Relaxed structures: In5AlP4Sb2

One point defect at a time was put into In5AlP4Sb2: P vacancy (site 1 of 3); In-on-P antisite (site 1 of 3); P-on-In antisite (next to 2 P and 2 Sb). The perfect cell has 24 atoms. Its lattice was held, and the atoms relaxed.

In5AlP4Sb2 (Pmm2), relaxed in r2SCAN+D3(BJ):
{"group": "Pmm2", "cell": {"a": 4.242, "b": 12.811, "c": 6.021}, "sites": [["Al", "1c", 0.5, 0, 0.5182], ["In", "1b", 0, 0.5, 0.016], ["In", "2g", 0, 0.1649, 0.9652], ["In", "2h", 0.5, 0.3444, 0.5161], ["P", "1a", 0, 0, 0.7184], ["P", "1d", 0.5, 0.5, 0.2555], ["P", "2g", 0, 0.3402, 0.7567], ["Sb", "2h", 0.5, 0.164, 0.258]]}

A neutral P vacancy (site 1 of 3) in In5AlP4Sb2 (Pmm2), 24-atom cell, relaxed in r2SCAN:
23
Lattice="-4.2642 0 -6.0482 4.2642 0 -6.0482 0 -12.8684 0" pbc="T T T"
In -0.003 -6.438 -11.963
In 2.042 -8.529 -8.92
In -2.049 -4.346 -8.919
Al -2.264 -12.531 -8.791
Al 2.256 -0.346 -8.791
P -0.17 -8.555 -7.56
P 0.164 -4.32 -7.56
In -0.611 -11.081 -6.769
In 0.604 -1.795 -6.765
In 4.056 -10.743 -6.074
In -4.063 -2.134 -6.074
In -0.003 -6.438 -6.025
Sb 1.601 -10.729 -4.671
Sb -1.608 -2.147 -4.672
P -2.101 -6.532 -4.502
P 2.094 -6.343 -4.501
Sb -2.277 -10.981 -4.272
Sb 2.272 -1.895 -4.272
In 1.971 -8.408 -3.007
In -1.978 -4.467 -3.008
P -0.004 -0.004 -1.506
P -0.08 -8.525 -1.401
P 0.073 -4.35 -1.401

A neutral P vacancy (site 1 of 3) in In5AlP4Sb2 (Pmm2), 24-atom cell, relaxed in PBEsol:
23
Lattice="-4.2458 0 -6.0131 4.2458 0 -6.0131 0 -12.8109 0" pbc="T T T"
In -0.003 -6.409 -11.893
In 2.047 -8.486 -8.868
In -2.053 -4.332 -8.868
Al -2.241 -12.489 -8.733
Al 2.233 -0.33 -8.733
P -0.156 -8.533 -7.513
P 0.149 -4.286 -7.513
In -0.58 -11.063 -6.754
In 0.574 -1.756 -6.753
In 4.047 -10.695 -6.024
In -0.003 -6.409 -5.992
In -4.054 -2.123 -6.024
Sb 1.579 -10.689 -4.645
Sb -1.586 -2.13 -4.645
P -2.091 -6.495 -4.475
P 2.085 -6.323 -4.475
Sb -2.227 -10.924 -4.26
Sb 2.221 -1.894 -4.26
In 1.971 -8.38 -2.985
In -1.977 -4.438 -2.985
P -0.004 -0.004 -1.485
P -0.071 -8.491 -1.388
P 0.064 -4.328 -1.388

A neutral P vacancy (site 1 of 3) in In5AlP4Sb2 (Pmm2), 24-atom cell, relaxed in r2SCAN+D3(BJ):
23
Lattice="-4.2417 0 -6.0206 4.2417 0 -6.0206 0 -12.8105 0" pbc="T T T"
In -0.003 -6.409 -11.908
In 2.031 -8.493 -8.879
In -2.037 -4.325 -8.878
Al -2.239 -12.473 -8.744
Al 2.232 -0.344 -8.744
P -0.172 -8.524 -7.524
P 0.165 -4.294 -7.524
In -0.603 -11.044 -6.738
In 0.596 -1.774 -6.737
In 4.032 -10.696 -6.046
In -0.003 -6.409 -6.002
In -4.039 -2.122 -6.046
Sb 1.584 -10.686 -4.652
Sb -1.591 -2.132 -4.652
P -2.089 -6.505 -4.482
P 2.082 -6.313 -4.482
Sb -2.266 -10.935 -4.252
Sb 2.26 -1.883 -4.252
In 1.958 -8.373 -2.998
In -1.965 -4.445 -2.998
P -0.003 -0.004 -1.501
P -0.079 -8.488 -1.393
P 0.072 -4.33 -1.393

A neutral In-on-P antisite (site 1 of 3) in In5AlP4Sb2 (Pmm2), 24-atom cell, spin-polarized, relaxed in r2SCAN:
{"group": "Amm2", "cell": {"a": 12.868, "b": 8.528, "c": 12.096}, "sites": [["Al", "4d", 0, 0.2147, 0.2449], ["In", "2a", 0, 0, 0.6511], ["In", "2b", 0.5, 0, 0.4902], ["In", "2b", 0.5, 0, 0.9882], ["In", "4c", 0.1681, 0, 0.0069], ["In", "4c", 0.1806, 0, 0.5317], ["In", "8f", 0.3452, 0.2461, 0.2408], ["P", "2a", 0, 0, 0.1251], ["P", "4c", 0.3401, 0, 0.1169], ["P", "4c", 0.352, 0, 0.6278], ["P", "4e", 0.5, 0.2472, 0.3715], ["Sb", "8f", 0.1653, 0.2379, 0.3707]]}

A neutral In-on-P antisite (site 1 of 3) in In5AlP4Sb2 (Pmm2), 24-atom cell, spin-polarized, relaxed in PBEsol:
{"group": "Amm2", "cell": {"a": 12.811, "b": 8.492, "c": 12.026}, "sites": [["Al", "4d", 0, 0.2133, 0.244], ["In", "2a", 0, 0, 0.6552], ["In", "2b", 0.5, 0, 0.4901], ["In", "2b", 0.5, 0, 0.9876], ["In", "4c", 0.1684, 0, 0.0046], ["In", "4c", 0.1798, 0, 0.5342], ["In", "8f", 0.3451, 0.2451, 0.2407], ["P", "2a", 0, 0, 0.1218], ["P", "4c", 0.34, 0, 0.116], ["P", "4c", 0.3525, 0, 0.629], ["P", "4e", 0.5, 0.2468, 0.3715], ["Sb", "8f", 0.1655, 0.2349, 0.371]]}

A neutral In-on-P antisite (site 1 of 3) in In5AlP4Sb2 (Pmm2), 24-atom cell, spin-polarized, relaxed in r2SCAN+D3(BJ):
{"group": "Amm2", "cell": {"a": 12.811, "b": 8.483, "c": 12.041}, "sites": [["Al", "4d", 0, 0.2141, 0.2446], ["In", "2a", 0, 0, 0.6524], ["In", "2b", 0.5, 0, 0.4903], ["In", "2b", 0.5, 0, 0.9878], ["In", "4c", 0.1682, 0, 0.0063], ["In", "4c", 0.1803, 0, 0.5326], ["In", "8f", 0.3451, 0.2456, 0.2409], ["P", "2a", 0, 0, 0.124], ["P", "4c", 0.3401, 0, 0.1165], ["P", "4c", 0.3522, 0, 0.6282], ["P", "4e", 0.5, 0.247, 0.3715], ["Sb", "8f", 0.1652, 0.2371, 0.3706]]}

A neutral P-on-In antisite (next to 2 P and 2 Sb) in In5AlP4Sb2 (Pmm2), 24-atom cell, spin-polarized, relaxed in r2SCAN:
24
Lattice="-4.2642 0 -6.0482 4.2642 0 -6.0482 0 -12.8684 0" pbc="T T T"
In 0 -6.47 -11.887
Al -2.118 -12.821 -9.04
Al 2.118 -12.821 -9.04
In -2.131 -8.459 -8.974
In 2.131 -8.459 -8.974
In -2.154 -4.41 -8.872
In 2.154 -4.41 -8.872
P 0 -12.86 -7.783
P 0 -8.498 -7.513
P 0 -4.391 -7.474
In 0 -2.107 -6.282
In 0 -10.758 -6.24
In 0 -6.464 -5.92
Sb -2.204 -10.733 -4.576
Sb 2.204 -10.733 -4.576
Sb -2.231 -2.178 -4.535
Sb 2.231 -2.178 -4.535
P -2.103 -6.404 -4.429
P 2.103 -6.404 -4.429
P 0 -12.788 -1.911
P 0 -8.427 -1.485
P 0 -4.322 -1.228
In 0 -10.748 -0.397
P 0 -2.315 -0.137

A neutral P-on-In antisite (next to 2 P and 2 Sb) in In5AlP4Sb2 (Pmm2), 24-atom cell, spin-polarized, relaxed in PBEsol:
24
Lattice="-4.2458 0 -6.0131 4.2458 0 -6.0131 0 -12.8109 0" pbc="T T T"
In 0 -6.41 -11.853
Al -2.108 -12.799 -8.953
Al 2.108 -12.799 -8.953
In -2.126 -8.406 -8.913
In 2.126 -8.406 -8.913
In -2.132 -4.388 -8.856
In 2.132 -4.388 -8.856
P 0 0.001 -7.726
P 0 -8.458 -7.472
P 0 -4.368 -7.447
In 0 -10.706 -6.221
In 0 -2.106 -6.245
In 0 -6.427 -5.899
Sb -2.154 -10.696 -4.502
Sb 2.154 -10.696 -4.502
Sb -2.229 -2.145 -4.535
Sb 2.229 -2.145 -4.535
P -2.099 -6.379 -4.426
P 2.099 -6.379 -4.426
P 0 -0.009 -1.784
P 0 -8.417 -1.452
P 0 -4.278 -1.302
In 0 -10.717 -0.31
P 0 -2.208 -0.222

A neutral P-on-In antisite (next to 2 P and 2 Sb) in In5AlP4Sb2 (Pmm2), 24-atom cell, spin-polarized, relaxed in r2SCAN+D3(BJ):
24
Lattice="-4.2417 0 -6.0206 4.2417 0 -6.0206 0 -12.8105 0" pbc="T T T"
In 0 -6.44 -11.832
Al -2.106 -12.767 -8.996
Al 2.106 -12.767 -8.996
In -2.119 -8.421 -8.934
In 2.119 -8.421 -8.934
In -2.145 -4.388 -8.831
In 2.145 -4.388 -8.831
P 0 -12.804 -7.747
P 0 -8.46 -7.477
P 0 -4.371 -7.44
In 0 -2.097 -6.252
In 0 -10.711 -6.213
In 0 -6.435 -5.894
Sb -2.193 -10.686 -4.553
Sb 2.193 -10.686 -4.553
Sb -2.221 -2.166 -4.515
Sb 2.221 -2.166 -4.515
P -2.092 -6.374 -4.41
P 2.092 -6.374 -4.41
P 0 -12.741 -1.898
P 0 -8.388 -1.477
P 0 -4.301 -1.224
In 0 -10.703 -0.398
P 0 -2.293 -0.143
